Relaxed structures: Ce5Si3

One point defect at a time was put into Ce5Si3: Si vacancy (9-fold site); Si interstitial. The perfect cell has 32 atoms. Its lattice was held, and the atoms relaxed.

Ce5Si3 (I4/mcm), spin-polarized, relaxed in PBEsol:
{"group": "I4/mcm", "cell": {"a": 7.636, "c": 12.569}, "sites": [["Ce", "4c", 0, 0, 0], ["Ce", "16l", 0.1789, 0.3211, 0.3435], ["Si", "4a", 0, 0, 0.25], ["Si", "8h", 0.115, 0.385, 0]]}

A neutral Si vacancy (9-fold site) in Ce5Si3 (I4/mcm), 32-atom cell, spin-polarized, relaxed in PBEsol:
{"group": "Amm2", "cell": {"a": 12.569, "b": 10.799, "c": 10.799}, "sites": [["Ce", "4c", 0.1565, 0, 0.3226], ["Ce", "4c", 0.1583, 0, 0.681], ["Ce", "4c", 0.3395, 0, 0.173], ["Ce", "4c", 0.3426, 0, 0.8263], ["Ce", "4d", 0, 0.2495, 0.2512], ["Ce", "4e", 0.5, 0.2472, 0.751], ["Ce", "8f", 0.1584, 0.18, 0.0004], ["Ce", "8f", 0.347, 0.1745, 0.4976], ["Si", "2a", 0, 0, 0.1156], ["Si", "2a", 0, 0, 0.8868], ["Si", "2b", 0.5, 0, 0.3708], ["Si", "4d", 0, 0.115, 0.5018], ["Si", "4e", 0.5, 0.1159, 0.0021], ["Si", "8f", 0.2515, 0.2497, 0.7504]]}
